Crystal record: NaScHf2O6 (I-42m)

NaScHf2O6 was derived from NaScTi2O6 (I-42m; itself made from SrTiO3 by substitution) by replacing Ti by Hf.

The geometry is from PBE (VASP, 520 eV cutoff) under symmetry constraints. Single-point runs followed with rSCAN (VASP). Values from the machine-learned potential SevenNet-l3i5 follow a separate relaxation.

Computing times, on virtual CPUs of a shared server
Method | k-points | One run
PBE (VASP) | 6×6×6 | 3.1 min on 1 CPU
rSCAN (VASP) | 6×6×6 | 6.4 min on 4 CPUs
SevenNet-l3i5 | n/a | under 1 s on 1 CPU
One run is the wall time to compute the 10-atom cell from scratch, at fixed geometry with those k-points, plus any analysis of its bands, orbitals and charges, which differs between methods.

A machine-learned potential finds that this structure, once disturbed, distorts and gains at least 121 meV per atom.

data_NaScHf2O6
_symmetry_space_group_name_H-M 'I-42m'
_symmetry_Int_Tables_number 121
_cell_length_a 5.527
_cell_length_b 5.527
_cell_length_c 8.209
_cell_angle_alpha 90
_cell_angle_beta 90
_cell_angle_gamma 90
loop_
_atom_site_label
_atom_site_fract_x
_atom_site_fract_y
_atom_site_fract_z
O1 0.332 0.332 0.2084
O2 0 0.5 0
Na1 0 0 0
Sc1 0 0 0.5
Hf1 0 0.5 0.25

Sc has 4 O at 2.16 Å.

At 0 K, SevenNet-l3i5 finds it unstable, with imaginary vibration at the zone centre (down to 224i cm⁻¹).

Property | Method and value
Band gap (eV) | PBE gives 3.12, rSCAN gives 3.53
Formation energy (eV/atom) | PBE gives −3.134, SevenNet-l3i5 gives −3.128
Volume per atom (Å³) | PBE gives 12.54, SevenNet-l3i5 gives 12.53
Harmonic-mean hole mass (m_e) | PBE gives 1.25

In PBE the gap is nearly direct; the valence edge is mainly O p; the conduction edge is mainly Sc d.